Relaxed structures: VO2

In VO2, one O atom in 16 was replaced by P or S. All runs used one cell of 24 atoms, in which the atoms and the lattice relaxed.

P substituting for O in VO2 (P42/mnm), 1 in 16, spin-polarized, relaxed in r2SCAN+D3(BJ):
{"group": "Imm2", "cell": {"a": 6.241, "b": 11.428, "c": 7.338}, "sites": [["O", "2a", 0, 0, 0.6882], ["O", "2b", 0, 0.5, 0.3198], ["O", "2b", 0, 0.5, 0.6894], ["O", "4d", 0, 0.2473, 0.3462], ["O", "4d", 0, 0.2613, 0.7078], ["O", "8e", 0.1925, 0.3747, 0.0214], ["O", "8e", 0.1942, 0.1271, 0.9822], ["P", "2a", 0, 0, 0.2745], ["V", "2a", 0, 0, 0.9244], ["V", "2b", 0, 0.5, 0.0823], ["V", "4d", 0, 0.1336, 0.4891], ["V", "4d", 0, 0.2542, 0.9417], ["V", "4d", 0, 0.3841, 0.5188]]}

S substituting for O in VO2 (P42/mnm), 1 in 16, spin-polarized, relaxed in r2SCAN+D3(BJ):
{"group": "Imm2", "cell": {"a": 6.221, "b": 11.52, "c": 7.246}, "sites": [["O", "2a", 0, 0, 0.3111], ["O", "2b", 0, 0.5, 0.3067], ["O", "2b", 0, 0.5, 0.6808], ["O", "4d", 0, 0.247, 0.6609], ["O", "4d", 0, 0.258, 0.2975], ["O", "8e", 0.1918, 0.3731, 0.9775], ["O", "8e", 0.1944, 0.1264, 0.0171], ["S", "2a", 0, 0, 0.7159], ["V", "2a", 0, 0, 0.076], ["V", "2b", 0, 0.5, 0.9218], ["V", "4d", 0, 0.1393, 0.5104], ["V", "4d", 0, 0.2526, 0.0565], ["V", "4d", 0, 0.3853, 0.4794]]}

S substituting for O in VO2 (P42/mnm), 1 in 16, spin-polarized, relaxed in HSE06:
{"group": "Imm2", "cell": {"a": 6.241, "b": 11.442, "c": 7.473}, "sites": [["O", "2a", 0, 0, 0.6921], ["O", "2b", 0, 0.5, 0.3152], ["O", "2b", 0, 0.5, 0.682], ["O", "4d", 0, 0.2445, 0.3532], ["O", "4d", 0, 0.2599, 0.7045], ["O", "8e", 0.1883, 0.3742, 0.0214], ["O", "8e", 0.1916, 0.1263, 0.9798], ["S", "2a", 0, 0, 0.2897], ["V", "2a", 0, 0, 0.9197], ["V", "2b", 0, 0.5, 0.0848], ["V", "4d", 0, 0.138, 0.4976], ["V", "4d", 0, 0.2547, 0.9347], ["V", "4d", 0, 0.3863, 0.5158]]}
